Computed properties of CoIr2Al3 (P-3m1)

CoIr2Al3 was modelled from CoAl (Pm-3m) by replacing 66.7% of the Co by Ir in an ordered pattern.

VASP relaxed the cell in PBEsol, with PBE PAW potentials (Al, Co, Ir), a 450 eV cutoff, Gaussian smearing of 0.1 eV. A copy was also relaxed with the machine-learned potential MACE-MPA-0.

Computing times, on virtual CPUs of a shared server
Method | k-points | One run
PBEsol (VASP) | 11×11×8 | 60 s on 1 CPU
SCAN (VASP) | 11×11×8 | 6.3 min on 1 CPU
MACE-MPA-0 | n/a | under 1 s on 1 CPU
One run is the wall time to compute the 6-atom cell from scratch, at fixed geometry with those k-points, plus any analysis of its bands, orbitals and charges, which differs between methods.

The properties listed below are for a state with no moment on Co. The plasma energy is the unscreened one, from the bands' slopes on the Fermi surface, which was sampled on a fine grid of its own, and not on the k-mesh. It is not the plasmon's energy, which is shifted by transitions between bands. Among metals that have been measured, Drude fits to optical data mostly come within 10% of such values for simple and noble metals. They are up to about 40% lower for transition metals and their compounds, and lower still for strongly correlated ones. The mean over directions is a root mean square. Spin-orbit coupling can matter with Ir: in tests on metals with 5d elements, it lowered the plasma energy by 5% typically and 17% at most. The product ρλ of resistivity and mean free path follows from the Fermi surface alone, which was sampled on a fine grid of its own, and not on the k-mesh. It assumes one mean free path λ for all electrons, and gives neither ρ nor λ by itself. The smaller it is, the less resistivity a thin film's or wire's surfaces add. As a guide to real films it is rough: among metals that have been measured, fits to resistivity against thickness match it for some, and are larger for most, at times tenfold. The mean over directions is a harmonic one. Spin-orbit coupling can matter with Ir: in tests on W and Pt, it raised ρλ by 10 to 25%.

The crystal is trigonal (P-3m1). Its primitive cell in POSCAR format:
CoIr2Al3
1.0
2.9424 0 2.9424
0 2.9424 2.9424
-2.9533 -2.9533 2.9533
Al Ir Co
3 2 1
Direct
0 0 0.0085
0.3333 0.3333 0.3248
0.6667 0.6667 0.6667
0.3333 0.3333 0.836
0 0 0.4973
0.6667 0.6667 0.1667

Formation energy (eV/atom): PBEsol gives −0.836, MACE-MPA-0 gives −0.832
Volume per atom (Å³): PBEsol gives 12.78, MACE-MPA-0 gives 13.15
Drude plasma energy (mean over directions), in eV: PBEsol gives 4.28
Resistivity times mean free path, ρλ (mean over directions), in 10⁻¹⁶ Ω m²: PBEsol gives 19.1

It has no band gap in PBEsol, and the states at the Fermi level are mainly Co d and Ir d.

At 0 K, PBEsol finds no imaginary vibration at the zone centre. Its PBEsol energy of mixing from CoAl and IrAl in the Pm-3m structure is +4 meV/atom.